Relaxed structures: Pd3NiGe2Si2

Biaxial strain was applied to Pd3NiGe2Si2 in the (001) plane. Positive strain is tensile. Indices refer to the conventional cell of the ordered crystal (Pm). The atoms and the rest of the lattice relaxed, so that the only stress is the imposed one.

Pd3NiGe2Si2 (Pm), relaxed in PBEsol (VASP):
{"group": "Pm", "cell": {"a": 5.553, "b": 3.464, "c": 6.051, "beta": 90.03}, "sites": [["Ge", "1a", 0.1848, 0, 0.571], ["Ge", "1a", 0.6713, 0, 0.9328], ["Ni", "1a", 0.5067, 0, 0.3058], ["Pd", "1a", 0.0091, 0, 0.1934], ["Pd", "1b", 0.0014, 0.5, 0.8151], ["Pd", "1b", 0.4986, 0.5, 0.6802], ["Si", "1b", 0.3273, 0.5, 0.0932], ["Si", "1b", 0.8007, 0.5, 0.4084]]}

Pd3NiGe2Si2 (Pm), relaxed in TPSS (VASP):
{"group": "Pm", "cell": {"a": 5.613, "b": 3.437, "c": 6.123, "beta": 90.08}, "sites": [["Ge", "1a", 0.1833, 0, 0.568], ["Ge", "1a", 0.6701, 0, 0.9359], ["Ni", "1a", 0.5076, 0, 0.3072], ["Pd", "1a", 0.01, 0, 0.1922], ["Pd", "1b", 0.0012, 0.5, 0.8156], ["Pd", "1b", 0.4985, 0.5, 0.679], ["Si", "1b", 0.3284, 0.5, 0.0919], ["Si", "1b", 0.801, 0.5, 0.4103]]}

Pd3NiGe2Si2 (Pm), relaxed in PBE (CP2K):
{"group": "Pm", "cell": {"a": 5.654, "b": 3.514, "c": 6.172, "beta": 90.02}, "sites": [["Ge", "1a", 0.187, 0, 0.4283], ["Ge", "1a", 0.6746, 0, 0.0682], ["Ni", "1a", 0.5049, 0, 0.6968], ["Pd", "1a", 0.0073, 0, 0.8035], ["Pd", "1b", 0.0047, 0.5, 0.1842], ["Pd", "1b", 0.5014, 0.5, 0.3191], ["Si", "1b", 0.3242, 0.5, 0.9062], ["Si", "1b", 0.7958, 0.5, 0.5938]]}

Pd3NiGe2Si2 (Pm), -1% biaxial strain in the (001) plane, relaxed in PBEsol (VASP):
{"group": "Pm", "cell": {"a": 5.497, "b": 3.43, "c": 6.119, "beta": 90.06}, "sites": [["Ge", "1a", 0.1831, 0, 0.5685], ["Ge", "1a", 0.6706, 0, 0.9347], ["Ni", "1a", 0.5072, 0, 0.3062], ["Pd", "1a", 0.0096, 0, 0.1932], ["Pd", "1b", 0.0019, 0.5, 0.8155], ["Pd", "1b", 0.4992, 0.5, 0.6805], ["Si", "1b", 0.3279, 0.5, 0.0917], ["Si", "1b", 0.8006, 0.5, 0.4097]]}

Pd3NiGe2Si2 (Pm), -1% biaxial strain in the (001) plane, relaxed in PBE (CP2K):
{"group": "Pm", "cell": {"a": 5.596, "b": 3.48, "c": 6.239, "beta": 90.01}, "sites": [["Ge", "1a", 0.1852, 0, 0.5693], ["Ge", "1a", 0.6736, 0, 0.9338], ["Ni", "1a", 0.5057, 0, 0.3038], ["Pd", "1a", 0.008, 0, 0.196], ["Pd", "1b", 0.0051, 0.5, 0.8163], ["Pd", "1b", 0.502, 0.5, 0.681], ["Si", "1b", 0.3248, 0.5, 0.0925], ["Si", "1b", 0.7955, 0.5, 0.4073]]}

Pd3NiGe2Si2 (Pm), +1% biaxial strain in the (001) plane, relaxed in PBEsol (VASP):
{"group": "Pm", "cell": {"a": 5.608, "b": 3.499, "c": 5.987, "beta": 90.01}, "sites": [["Ge", "1a", 0.1865, 0, 0.5735], ["Ge", "1a", 0.672, 0, 0.9308], ["Ni", "1a", 0.5059, 0, 0.3054], ["Pd", "1a", 0.0084, 0, 0.1938], ["Pd", "1b", 0.0011, 0.5, 0.8148], ["Pd", "1b", 0.4983, 0.5, 0.6798], ["Si", "1b", 0.3268, 0.5, 0.0947], ["Si", "1b", 0.8009, 0.5, 0.4071]]}

Pd3NiGe2Si2 (Pm), +1% biaxial strain in the (001) plane, relaxed in PBE (CP2K):
{"group": "Pm", "cell": {"a": 5.709, "b": 3.55, "c": 6.108, "beta": 90.04}, "sites": [["Ge", "1a", 0.1889, 0, 0.4257], ["Ge", "1a", 0.6755, 0, 0.0703], ["Ni", "1a", 0.504, 0, 0.6976], ["Pd", "1a", 0.0065, 0, 0.8028], ["Pd", "1b", 0.0045, 0.5, 0.1846], ["Pd", "1b", 0.501, 0.5, 0.3193], ["Si", "1b", 0.3236, 0.5, 0.9048], ["Si", "1b", 0.796, 0.5, 0.5949]]}

Pd3NiGe2Si2 (Pm), +2% biaxial strain in the (001) plane, relaxed in PBEsol (VASP):
{"group": "Pm", "cell": {"a": 5.664, "b": 3.534, "c": 5.922, "beta": 90.02}, "sites": [["Ge", "1a", 0.1883, 0, 0.4236], ["Ge", "1a", 0.6729, 0, 0.0714], ["Ni", "1a", 0.5051, 0, 0.6953], ["Pd", "1a", 0.0075, 0, 0.8054], ["Pd", "1b", 0.0011, 0.5, 0.1851], ["Pd", "1b", 0.4979, 0.5, 0.3209], ["Si", "1b", 0.3263, 0.5, 0.9037], ["Si", "1b", 0.8008, 0.5, 0.5945]]}

Pd3NiGe2Si2 (Pm), +2% biaxial strain in the (001) plane, relaxed in TPSS (VASP):
{"group": "Pm", "cell": {"a": 5.723, "b": 3.508, "c": 5.993, "beta": 90.02}, "sites": [["Ge", "1a", 0.1869, 0, 0.5733], ["Ge", "1a", 0.6717, 0, 0.9318], ["Ni", "1a", 0.5062, 0, 0.3062], ["Pd", "1a", 0.0088, 0, 0.1932], ["Pd", "1b", 0.0005, 0.5, 0.8149], ["Pd", "1b", 0.4976, 0.5, 0.6783], ["Si", "1b", 0.3275, 0.5, 0.0949], ["Si", "1b", 0.8007, 0.5, 0.4073]]}

Pd3NiGe2Si2 (Pm), +2% biaxial strain in the (001) plane, relaxed in PBE (CP2K):
{"group": "Pm", "cell": {"a": 5.766, "b": 3.585, "c": 6.043, "beta": 90.07}, "sites": [["Ge", "1a", 0.1908, 0, 0.4229], ["Ge", "1a", 0.6765, 0, 0.0726], ["Ni", "1a", 0.5028, 0, 0.6986], ["Pd", "1a", 0.0055, 0, 0.8018], ["Pd", "1b", 0.0045, 0.5, 0.1846], ["Pd", "1b", 0.5007, 0.5, 0.3199], ["Si", "1b", 0.3232, 0.5, 0.9033], ["Si", "1b", 0.796, 0.5, 0.5964]]}

Pd3NiGe2Si2 (Pm), +2% biaxial strain in the (001) plane, other dimensions held, relaxed in PBEsol (VASP):
{"group": "Pm", "cell": {"a": 5.664, "b": 3.534, "c": 6.051, "beta": 90.03}, "sites": [["Ge", "1a", 0.1884, 0, 0.5739], ["Ge", "1a", 0.674, 0, 0.9304], ["Ni", "1a", 0.504, 0, 0.3033], ["Pd", "1a", 0.0065, 0, 0.1958], ["Pd", "1b", 0.0036, 0.5, 0.8149], ["Pd", "1b", 0.5002, 0.5, 0.6806], ["Si", "1b", 0.3246, 0.5, 0.0946], ["Si", "1b", 0.7987, 0.5, 0.4066]]}

Pd3NiGe2Si2 (Pm), +2% biaxial strain in the (001) plane, other dimensions held, relaxed in PBE (CP2K):
{"group": "Pm", "cell": {"a": 5.766, "b": 3.585, "c": 6.171, "beta": 90.02}, "sites": [["Ge", "1a", 0.1908, 0, 0.4251], ["Ge", "1a", 0.6779, 0, 0.0711], ["Ni", "1a", 0.5016, 0, 0.6997], ["Pd", "1a", 0.0044, 0, 0.8005], ["Pd", "1b", 0.0076, 0.5, 0.184], ["Pd", "1b", 0.5033, 0.5, 0.3188], ["Si", "1b", 0.3215, 0.5, 0.9044], ["Si", "1b", 0.7929, 0.5, 0.5965]]}
